Nb2BiO6 (C2/m)

The starting structure is a calculated one from the Alexandria database (agm003504768).

How was it computed?
Structure relaxed by r2SCAN in our DFT code. Also run on that structure: the hybrid HSE06 (our DFT code). Relaxed separately: PBEsol (our DFT code) and the machine-learned potential MACE-MPA-0.

Computing times, on virtual CPUs of a shared AMD EPYC server
Method | k-points | One run
r2SCAN (our DFT code) | 10×10×5 | 90 s on 1 CPU
r2SCAN (GPAW) | 10×10×5 | not given
PBEsol (our DFT code) | 10×10×5 | 63 s on 1 CPU
OFR2 (VASP) | 10×10×5 | not given
r2SCAN (our DFT code, second run) | 10×10×5 | 92 s on 2 CPUs
HSE06 (our DFT code) | 10×10×5 | 63 s on 8 CPUs
MACE-MPA-0 | n/a | under 1 s on 1 CPU
PBEsol+DMFT (w2dynamics) | 10×10×10 | not given
One run is the wall time to compute the 9-atom cell from scratch, at fixed geometry with those k-points, plus any analysis of its bands, orbitals and charges, which differs between methods. DMFT's k-points and times are for primitive cells, which can have fewer atoms, and one run covers its bands and all the iterations of its loop.

HSE06 tends to make a metal's bands too wide and its moments too large, so a GGA is often nearer to measurement. The density of states is a broadened average over interpolated bands, and can be 20% or more from the value at the Fermi level itself.

What does the calculation predict?
Property | r2SCAN | HSE06 | PBEsol | MACE-MPA-0
Formation energy (eV/atom) | −2.399 | n/a | −2.276 | −2.365
Volume per atom (Å³) | 14.25 | n/a | 14.14 | 14.70
Bulk modulus (GPa) | n/a | n/a | 121 | 93
Density of states at E_F (states/eV per atom) | 0.42 | 0.30 | 0.44 | n/a
Shear modulus (GPa) | n/a | n/a | 39 | 36
Debye temperature from elasticity (K) | n/a | n/a | 340 | 328
Highest phonon at Γ (cm⁻¹) | n/a | n/a | 702 | 623

It has no band gap in r2SCAN, and the states at the Fermi level are mainly Nb d. It has none in HSE06 either. Dynamical mean-field theory (PBEsol+DMFT in w2dynamics; U = 3.1 eV and J = 0.48 eV on Nb d; a static U of 8 eV on O p) describes the paramagnet at 600 K. Such results depend on U and J, and some true Mott insulators stay metals. The paramagnet is a Fermi liquid. It has a mass enhancement of 1.4 and no large unscreened d moment.

What is known of its stability?
At 0 K, PBEsol finds no imaginary vibration at the zone centre, though MACE-MPA-0 finds a vibration that is very soft or unstable.

Where are the atoms?
The crystal is monoclinic (C2/m). Its primitive cell in fractional coordinates:
a, b, c = 5.376, 5.376, 7.284 Å; α, β, γ = 113.77°, 113.77°, 42.53°
O 0.0194 0.0194 0.6869
O 0.9806 0.9806 0.3131
O 0.2919 0.2919 0.4212
O 0.7081 0.7081 0.5788
O 0.3436 0.3436 0.8746
O 0.6564 0.6564 0.1254
Nb 0.1788 0.1788 0.6167
Nb 0.8212 0.8212 0.3833
Bi 0 0 0